Computed properties of Zr2Ti3Nb (P-6m2)

Zr2Ti3Nb was derived from ZrTi2 (P-6m2; itself made from Ti by substitution) by replacing 25% of the Ti by Nb in an ordered pattern.

How was it computed?
We optimised the atoms and lattice with plane-wave r2SCAN in VASP, keeping the symmetry. We then ran LDA (VASP) on the result. For comparison we relaxed it with PBEsol (Quantum ESPRESSO) and the machine-learned potential PET-OMAD-S.

Computing times, on virtual CPUs of a shared Intel Xeon server
Method | k-points | One run
r2SCAN (VASP) | 9×9×7 | not given
r2SCAN (GPAW) | 9×9×7 | 2.9 min on 6 CPUs
PBEsol (Quantum ESPRESSO) | 9×9×7 | not given
LDA (VASP) | 9×9×7 | not given
LAK (VASP) | 9×9×7 | not given
PET-OMAD-S | n/a | under 1 s on 1 CPU
One run is the wall time to compute the 6-atom cell from scratch, at fixed geometry with those k-points, plus any analysis of its bands, orbitals and charges, which differs between methods.

A machine-learned potential finds that this structure, once disturbed, distorts and gains at least 49 meV per atom. The density of states is a broadened average over interpolated bands, and can be 20% or more from the value at the Fermi level itself.

Where are the atoms?
The crystal is hexagonal (P-6m2). Its primitive cell in extended XYZ format, in Å:
6
Lattice="4.7812 0 0 -2.3906 4.1406 0 0 0 5.7958" pbc="T T T"
Nb 2.391 1.38 0
Ti 2.391 1.38 2.898
Ti 0 2.76 1.433
Ti 0 2.76 4.363
Zr 0 0 1.425
Zr 0 0 4.37

What does the calculation predict?
Property | r2SCAN | PBEsol | PET-OMAD-S | LDA
Formation energy (eV/atom) | 0.113 | 0.110 | 0.096 | n/a
Volume per atom (Å³) | 19.12 | 18.46 | 18.43 | n/a
Density of states within 0.4 eV of E_F (states/eV per atom) | 1.14 | 1.28 | n/a | 1.36

It has no band gap in r2SCAN, and the states at the Fermi level are mainly Ti d and Zr d.

What is known of its stability?
At 0 K, PET-OMAD-S finds almost no stiffness against one strain. In r2SCAN it is unstable against its elements.